Relaxed structures: Cu2HgSnSe4

In Cu2HgSnSe4, a fraction x of the Sn atoms was replaced by Pb. Every composition used one cell of 16 atoms with 2 of these sites, and the atoms and the lattice relaxed.

Cu4Hg2SnPbSe8 (Imm2), relaxed in PBEsol (GPAW):
{"group": "Imm2", "cell": {"a": 8.232, "b": 8.338, "c": 11.541}, "sites": [["Cu", "8e", 0.2478, 0.2515, 0.251], ["Hg", "2a", 0, 0, 0.0154], ["Hg", "2b", 0, 0.5, 0.0088], ["Pb", "2a", 0, 0, 0.4858], ["Se", "4c", 0.2326, 0.5, 0.8481], ["Se", "4c", 0.2438, 0, 0.8584], ["Se", "4d", 0, 0.2528, 0.1459], ["Se", "4d", 0, 0.2573, 0.6439], ["Sn", "2b", 0, 0.5, 0.4937]]}

Cu2HgPbSe4 (Amm2), relaxed in r2SCAN (VASP):
{"group": "Amm2", "cell": {"a": 4.2, "b": 8.335, "c": 11.725}, "sites": [["Cu", "4e", 0.5, 0.2488, 0.7495], ["Hg", "2a", 0, 0, 0.9882], ["Pb", "2a", 0, 0, 0.5098], ["Se", "2b", 0.5, 0, 0.3517], ["Se", "2b", 0.5, 0, 0.854], ["Se", "4d", 0, 0.2348, 0.1486]]}

Cu2HgPbSe4 (Amm2), relaxed in PBEsol (GPAW):
{"group": "Amm2", "cell": {"a": 4.16, "b": 8.261, "c": 11.678}, "sites": [["Cu", "4e", 0.5, 0.2476, 0.7493], ["Hg", "2a", 0, 0, 0.9893], ["Pb", "2a", 0, 0, 0.5094], ["Se", "2b", 0.5, 0, 0.3507], ["Se", "2b", 0.5, 0, 0.8543], ["Se", "4d", 0, 0.234, 0.1489]]}
